Relaxed structures: CaIrB

Films of CaIrB with (100) faces were cut to different thicknesses. Each has the bulk's composition, and bare surfaces. Indices refer to the conventional cell of the ordered crystal (C2/m). The in-plane lattice was held at the bulk's, and all atoms relaxed.

The (100) surface of CaIrB (C2/m), 3.5 Å film, relaxed in r2SCAN:
12
Lattice="6.9214 0 0 0 8.9017 0 0 0 15.362" pbc="T T F"
B 6.317 0 6.696
B 4.132 4.451 6.696
Ir 1.37 0 6.923
Ir 2.158 4.451 6.923
Ca 3.494 1.867 7.681
Ca 0.033 2.584 7.681
Ca 0.033 6.318 7.681
Ca 3.494 7.034 7.681
Ir 5.618 0 8.439
Ir 4.831 4.451 8.439
B 0.671 0 8.666
B 2.856 4.451 8.666

The (100) surface of CaIrB (C2/m), 3.5 Å film, relaxed in PBEsol:
12
Lattice="6.8935 0 0 0 8.8126 0 0 0 15.362" pbc="T T F"
B 6.3 0 6.726
B 4.107 4.406 6.726
Ir 1.381 0 6.896
Ir 2.133 4.406 6.895
Ca 3.48 1.856 7.681
Ca 0.033 2.55 7.681
Ca 0.033 6.262 7.681
Ca 3.48 6.957 7.681
Ir 5.579 0 8.466
Ir 4.827 4.406 8.467
B 0.66 0 8.636
B 2.853 4.406 8.636

The (100) surface of CaIrB (C2/m), 7.0 Å film, relaxed in r2SCAN:
24
Lattice="6.9214 0 0 0 8.9017 0 0 0 18.8421" pbc="T T F"
Ir 0.808 0 6.663
Ir 2.754 4.451 6.666
B 5.769 0 6.787
B 4.714 4.451 6.788
Ca 3.505 1.738 7.646
Ca 0.059 2.712 7.646
Ca 0.059 6.189 7.646
Ca 3.505 7.164 7.646
B 1.159 0 8.619
B 2.404 4.451 8.623
Ir 5.974 0 8.77
Ir 4.51 4.451 8.771
Ir 2.512 0 10.071
Ir 1.048 4.451 10.073
B 4.617 0 10.219
B 5.863 4.451 10.223
Ca 0.042 1.739 11.196
Ca 3.517 2.713 11.196
Ca 3.517 6.189 11.196
Ca 0.042 7.163 11.196
B 2.308 0 12.054
B 1.253 4.451 12.055
Ir 4.268 0 12.176
Ir 6.214 4.451 12.179

The (100) surface of CaIrB (C2/m), 7.0 Å film, relaxed in PBEsol:
24
Lattice="6.8935 0 0 0 8.8126 0 0 0 18.8421" pbc="T T F"
Ir 0.842 0 6.675
Ir 2.704 4.406 6.676
B 5.78 0 6.772
B 4.66 4.406 6.772
Ca 3.487 1.726 7.659
Ca 0.061 2.68 7.659
Ca 0.061 6.133 7.659
Ca 3.487 7.086 7.659
B 1.118 0 8.635
B 2.429 4.406 8.636
Ir 5.919 0 8.759
Ir 4.522 4.406 8.76
Ir 2.471 0 10.082
Ir 1.075 4.406 10.083
B 4.564 0 10.206
B 5.875 4.406 10.207
Ca 0.039 1.727 11.183
Ca 3.507 2.68 11.183
Ca 3.507 6.133 11.183
Ca 0.039 7.086 11.183
B 2.333 0 12.07
B 1.214 4.406 12.07
Ir 4.289 0 12.166
Ir 6.151 4.406 12.168

The (100) surface of CaIrB (C2/m), 10.4 Å film, relaxed in r2SCAN:
36
Lattice="6.9214 0 0 0 8.9017 0 0 0 22.3221" pbc="T T F"
Ir 0.918 0 6.647
Ir 2.677 4.451 6.647
B 5.864 0 6.807
B 4.652 4.451 6.807
Ca 3.54 1.699 7.623
Ca 0.054 2.752 7.623
Ca 0.054 6.15 7.623
Ca 3.54 7.203 7.623
B 1.383 0 8.541
B 2.212 4.451 8.541
Ir 6.091 0 8.76
Ir 4.425 4.451 8.76
B 4.557 0 10.021
B 5.959 4.451 10.021
Ir 2.545 0 10.16
Ir 1.05 4.451 10.16
Ca 0.067 1.756 11.161
Ca 3.528 2.695 11.161
Ca 3.528 6.207 11.161
Ca 0.067 7.146 11.161
Ir 4.51 0 12.162
Ir 6.006 4.451 12.162
B 2.498 0 12.302
B 1.097 4.451 12.302
Ir 0.965 0 13.563
Ir 2.63 4.451 13.563
B 5.672 0 13.781
B 4.844 4.451 13.781
Ca 3.515 1.699 14.699
Ca 0.08 2.752 14.699
Ca 0.08 6.15 14.699
Ca 3.515 7.203 14.699
B 1.192 0 15.515
B 2.403 4.451 15.515
Ir 6.137 0 15.675
Ir 4.379 4.451 15.675

The (100) surface of CaIrB (C2/m), 10.4 Å film, relaxed in PBEsol:
36
Lattice="6.8935 0 0 0 8.8126 0 0 0 22.3221" pbc="T T F"
Ir 0.92 0 6.651
Ir 2.66 4.406 6.651
B 5.841 0 6.813
B 4.633 4.406 6.813
Ca 3.526 1.686 7.648
Ca 0.054 2.72 7.648
Ca 0.054 6.092 7.648
Ca 3.526 7.126 7.648
B 1.368 0 8.547
B 2.212 4.406 8.546
Ir 6.069 0 8.767
Ir 4.405 4.406 8.768
B 4.541 0 10.032
B 5.933 4.406 10.032
Ir 2.53 0 10.163
Ir 1.05 4.406 10.163
Ca 0.067 1.739 11.161
Ca 3.513 2.667 11.161
Ca 3.513 6.146 11.161
Ca 0.067 7.073 11.161
Ir 4.497 0 12.159
Ir 5.976 4.406 12.159
B 2.486 0 12.291
B 1.094 4.406 12.291
Ir 0.958 0 13.555
Ir 2.622 4.406 13.555
B 5.659 0 13.776
B 4.815 4.406 13.776
Ca 3.501 1.686 14.675
Ca 0.079 2.72 14.675
Ca 0.079 6.092 14.675
Ca 3.501 7.126 14.675
B 1.186 0 15.509
B 2.394 4.406 15.509
Ir 6.106 0 15.671
Ir 4.367 4.406 15.672
